Relaxed structures: LaZnSi

In LaZnSi, a fraction x of the Si atoms was replaced by Ge. Every composition used one cell of 12 atoms with 4 of these sites, and the atoms and the lattice relaxed.

LaZnSi (Cmcm), relaxed in r2SCAN:
{"group": "Cmcm", "cell": {"a": 4.201, "b": 7.278, "c": 8.841}, "sites": [["La", "4a", 0, 0, 0], ["Si", "4c", 0, 0.3335, 0.75], ["Zn", "4c", 0, 0.3333, 0.25]]}

LaZnSi (Cmcm), relaxed in PBEsol:
{"group": "Cmcm", "cell": {"a": 4.173, "b": 7.231, "c": 8.635}, "sites": [["La", "4a", 0, 0, 0], ["Si", "4c", 0, 0.3334, 0.75], ["Zn", "4c", 0, 0.3334, 0.25]]}

LaZnSi (Cmcm), relaxed in HSE06:
{"group": "Cmcm", "cell": {"a": 4.224, "b": 7.32, "c": 8.762}, "sites": [["La", "4a", 0, 0, 0], ["Si", "4c", 0, 0.3334, 0.75], ["Zn", "4c", 0, 0.3333, 0.25]]}

La4Zn4Si3Ge (Imm2), relaxed in PBEsol:
{"group": "Imm2", "cell": {"a": 4.188, "b": 17.268, "c": 7.257}, "sites": [["Ge", "2b", 0, 0.5, 0.3343], ["La", "4d", 0, 0.1253, 0.0006], ["La", "4d", 0, 0.3744, 0.9994], ["Si", "2a", 0, 0, 0.3325], ["Si", "4d", 0, 0.25, 0.6666], ["Zn", "2a", 0, 0, 0.6618], ["Zn", "2b", 0, 0.5, 0.6715], ["Zn", "4d", 0, 0.25, 0.3334]]}

La2Zn2SiGe (C2/m), relaxed in PBEsol:
{"group": "C2/m", "cell": {"a": 18.741, "b": 4.202, "c": 7.283, "beta": 112.87}, "sites": [["Ge", "4i", 0.1249, 0.5, 0.9592], ["La", "2a", 0, 0, 0], ["La", "2d", 0, 0.5, 0.5], ["La", "4i", 0.2497, 0, 0.2509], ["Si", "4i", 0.125, 0, 0.4576], ["Zn", "4i", 0.125, 0.5, 0.2965], ["Zn", "4i", 0.125, 0, 0.7867]]}

La2Zn2SiGe (C2/m), relaxed in HSE06:
{"group": "C2/m", "cell": {"a": 19.029, "b": 4.252, "c": 7.37, "beta": 112.78}, "sites": [["Ge", "4i", 0.1249, 0.5, 0.959], ["La", "2a", 0, 0, 0], ["La", "2d", 0, 0.5, 0.5], ["La", "4i", 0.2497, 0, 0.2514], ["Si", "4i", 0.1251, 0, 0.4577], ["Zn", "4i", 0.125, 0.5, 0.2962], ["Zn", "4i", 0.125, 0, 0.787]]}

La4Zn4SiGe3 (Imm2), relaxed in PBEsol:
{"group": "Imm2", "cell": {"a": 4.217, "b": 17.269, "c": 7.308}, "sites": [["Ge", "2a", 0, 0, 0.3343], ["Ge", "4d", 0, 0.25, 0.6665], ["La", "4d", 0, 0.1247, 0.9994], ["La", "4d", 0, 0.3757, 0.0007], ["Si", "2b", 0, 0.5, 0.3325], ["Zn", "2a", 0, 0, 0.6716], ["Zn", "2b", 0, 0.5, 0.6617], ["Zn", "4d", 0, 0.25, 0.3333]]}

LaZnGe (Cmcm), relaxed in r2SCAN:
{"group": "Cmcm", "cell": {"a": 4.257, "b": 7.375, "c": 8.843}, "sites": [["Ge", "4c", 0, 0.3335, 0.75], ["La", "4a", 0, 0, 0], ["Zn", "4c", 0, 0.3332, 0.25]]}

LaZnGe (Cmcm), relaxed in PBEsol:
{"group": "Cmcm", "cell": {"a": 4.232, "b": 7.333, "c": 8.635}, "sites": [["Ge", "4c", 0, 0.3335, 0.75], ["La", "4a", 0, 0, 0], ["Zn", "4c", 0, 0.3333, 0.25]]}

LaZnGe (Cmcm), relaxed in HSE06:
{"group": "Cmcm", "cell": {"a": 4.281, "b": 7.418, "c": 8.785}, "sites": [["Ge", "4c", 0, 0.3335, 0.75], ["La", "4a", 0, 0, 0], ["Zn", "4c", 0, 0.3333, 0.25]]}
